Relaxed structures: SiSe2

In SiSe2, one Si atom in 16 was replaced by Pd, W or Re. All runs used one cell of 48 atoms, in which the atoms and the lattice relaxed.

Pd substituting for Si in SiSe2 (Ibam), 1 in 16, relaxed in r2SCAN+D3(BJ):
48
Lattice="11.8918 -0.0198 0.3399 0.3489 -0.0768 11.7795 6.1372 -9.6051 6.121" pbc="T T T"
Si 11.872 -0.029 1.59
Se 10.668 -1.303 2.978
Se 7.771 -3.546 3.219
Se 4.772 -1.217 3.19
Se 13.594 -3.55 3.644
Si 9.082 -4.777 4.633
Pd 12.46 -0.956 4.613
Si 3.099 -4.743 4.684
Se 7.814 -5.995 6.093
Se 4.518 -3.701 6.127
Se 10.404 -3.656 6.117
Se 7.434 -1.164 6.072
Se 1.85 -1.445 6.265
Se 10.759 -8.447 6.378
Se 16.697 -8.323 6.379
Se 13.753 -5.992 6.484
Si 0.37 -0.109 7.299
Si 9.111 -4.85 7.576
Si 12.117 -9.617 7.793
Si 15.099 -4.868 7.953
Se 7.444 -8.731 8.973
Se 10.331 -6.12 9.032
Se 4.891 -1.212 9.04
Se 4.508 -6.014 9.084
Se 7.888 -3.631 9.067
Se 10.832 -1.158 9.093
Se 13.45 -8.437 9.223
Se 13.807 -3.686 9.412
Si 9.166 -4.84 10.526
Si 12.231 -9.627 10.739
Si 15.133 -4.814 10.882
Se 1.63 -1.13 11.478
Se 10.534 -3.662 11.926
Se 7.56 -1.254 11.923
Se 17.265 -8.978 11.969
Se 4.508 -3.525 11.972
Se 7.934 -5.996 12.056
Se 10.975 -8.436 12.226
Se 13.931 -6.011 12.416
Si 9.31 -4.825 13.46
Si 3.309 -4.727 13.483
Si 12.285 -9.611 13.684
Se 7.562 -8.244 14.814
Se 10.649 -6.019 14.879
Se 4.64 -5.934 14.88
Se 13.583 -8.441 15.154
Si 6.378 -9.517 16.28
Si 12.352 -9.671 16.629

Pd substituting for Si in SiSe2 (Ibam), 1 in 16, relaxed in rVV10:
48
Lattice="11.6845 -0.0509 0.0216 0.0216 -0.0599 11.9914 5.8933 -9.6682 6.0536" pbc="T T T"
Se 10.431 -1.36 2.528
Se 7.572 -3.538 2.883
Se 4.604 -1.259 3.169
Se 13.219 -3.6 3.403
Pd 12.198 -0.992 4.264
Si 8.84 -4.825 4.35
Si 2.951 -4.76 4.817
Se 16.222 -8.39 5.848
Se 7.477 -6.071 5.76
Se 10.119 -3.705 5.932
Se 10.39 -8.51 6.243
Se 7.226 -1.153 6.172
Se 13.351 -6.088 6.285
Se 4.337 -3.687 6.331
Se 1.643 -1.49 6.361
Si 5.887 -9.652 7.193
Si 8.727 -4.926 7.339
Si 0.081 -0.107 7.296
Si 11.754 -9.694 7.705
Si 2.967 -4.874 7.799
Se 7.439 -3.692 8.827
Se 10.302 -1.193 8.795
Se 7.178 -8.732 8.854
Se 9.882 -6.261 8.859
Se 4.534 -1.225 9.128
Se 13.062 -8.478 9.191
Se 4.261 -6.046 9.332
Se 13.266 -3.746 9.26
Si 8.688 -4.926 10.351
Si 11.782 -9.686 10.704
Si 14.594 -4.873 10.793
Se 16.594 -9.085 11.496
Se 1.345 -1.098 11.547
Se 10.071 -3.7 11.764
Se 7.415 -6.073 11.914
Se 7.18 -1.25 12.108
Se 10.426 -8.505 12.177
Se 4.143 -3.491 12.244
Se 13.368 -6.101 12.343
Si 8.806 -4.854 13.335
Si 11.739 -9.669 13.702
Si 2.915 -4.717 13.767
Se 7.017 -8.247 14.755
Se 10.132 -6.071 14.807
Se 13.005 -8.453 15.226
Se 4.251 -5.916 15.227
Si 5.818 -9.543 16.258
Si 11.727 -9.71 16.701

W substituting for Si in SiSe2 (Ibam), 1 in 16, relaxed in r2SCAN+D3(BJ):
{"group": "I222", "cell": {"a": 11.764, "b": 11.767, "c": 19.568}, "sites": [["Se", "8k", 0.1197, 0.3906, 0.5631], ["Se", "8k", 0.1228, 0.1412, 0.6895], ["Se", "8k", 0.123, 0.3581, 0.8114], ["Se", "8k", 0.125, 0.1082, 0.4388], ["Se", "8k", 0.1251, 0.3912, 0.0607], ["Se", "8k", 0.1264, 0.3577, 0.3111], ["Se", "8k", 0.1277, 0.1423, 0.1883], ["Se", "8k", 0.1339, 0.1094, 0.9372], ["Si", "2b", 0, 0.5, 0.5], ["Si", "2c", 0, 0, 0.5], ["Si", "2d", 0, 0.5, 0], ["Si", "4e", 0.2425, 0.5, 0.5], ["Si", "4f", 0.2497, 0, 0.5], ["Si", "8k", 0.0021, 0.2498, 0.2496], ["Si", "8k", 0.248, 0.2498, 0.7502], ["W", "2a", 0, 0, 0]]}

W substituting for Si in SiSe2 (Ibam), 1 in 16, relaxed in rVV10:
{"group": "I222", "cell": {"a": 11.747, "b": 11.984, "c": 19.333}, "sites": [["Se", "8k", 0.111, 0.375, 0.4375], ["Se", "8k", 0.1116, 0.3668, 0.9364], ["Se", "8k", 0.1121, 0.1251, 0.5618], ["Se", "8k", 0.1129, 0.118, 0.0651], ["Se", "8k", 0.1382, 0.3777, 0.6884], ["Se", "8k", 0.1391, 0.126, 0.8122], ["Se", "8k", 0.1396, 0.3713, 0.1869], ["Se", "8k", 0.1402, 0.1229, 0.3134], ["Si", "2a", 0, 0, 0], ["Si", "2b", 0, 0.5, 0.5], ["Si", "2c", 0, 0, 0.5], ["Si", "4g", 0, 0.24, 0], ["Si", "4h", 0, 0.2503, 0.5], ["Si", "8k", 0.2493, 0.2522, 0.7504], ["Si", "8k", 0.2495, 0.4976, 0.2493], ["W", "2d", 0, 0.5, 0]]}

Re substituting for Si in SiSe2 (Ibam), 1 in 16, spin-polarized, relaxed in r2SCAN+D3(BJ):
{"group": "I222", "cell": {"a": 11.748, "b": 11.826, "c": 19.411}, "sites": [["Re", "2b", 0, 0.5, 0.5], ["Se", "8k", 0.121, 0.1088, 0.9371], ["Se", "8k", 0.1212, 0.3584, 0.8111], ["Se", "8k", 0.1218, 0.1429, 0.6879], ["Se", "8k", 0.125, 0.3919, 0.0614], ["Se", "8k", 0.125, 0.1083, 0.4387], ["Se", "8k", 0.1278, 0.1418, 0.1889], ["Se", "8k", 0.1292, 0.3578, 0.3118], ["Se", "8k", 0.133, 0.3894, 0.5621], ["Si", "2a", 0, 0, 0], ["Si", "2c", 0, 0, 0.5], ["Si", "2d", 0, 0.5, 0], ["Si", "4e", 0.2441, 0, 0], ["Si", "4f", 0.2499, 0.5, 0], ["Si", "8k", 0.0035, 0.2503, 0.2505], ["Si", "8k", 0.2466, 0.2504, 0.7499]]}

Re substituting for Si in SiSe2 (Ibam), 1 in 16, spin-polarized, relaxed in rVV10:
{"group": "I222", "cell": {"a": 11.806, "b": 11.96, "c": 19.192}, "sites": [["Re", "2a", 0, 0, 0], ["Se", "8k", 0.111, 0.125, 0.5626], ["Se", "8k", 0.1114, 0.375, 0.4376], ["Se", "8k", 0.1121, 0.3801, 0.9354], ["Se", "8k", 0.1138, 0.1328, 0.0625], ["Se", "8k", 0.1386, 0.1205, 0.3121], ["Se", "8k", 0.1388, 0.3722, 0.1879], ["Se", "8k", 0.1391, 0.1305, 0.8131], ["Se", "8k", 0.1409, 0.3788, 0.686], ["Si", "2b", 0, 0.5, 0.5], ["Si", "2c", 0, 0, 0.5], ["Si", "2d", 0, 0.5, 0], ["Si", "4g", 0, 0.2575, 0], ["Si", "4h", 0, 0.2498, 0.5], ["Si", "8k", 0.2493, 0.0042, 0.7509], ["Si", "8k", 0.2493, 0.2461, 0.2497]]}
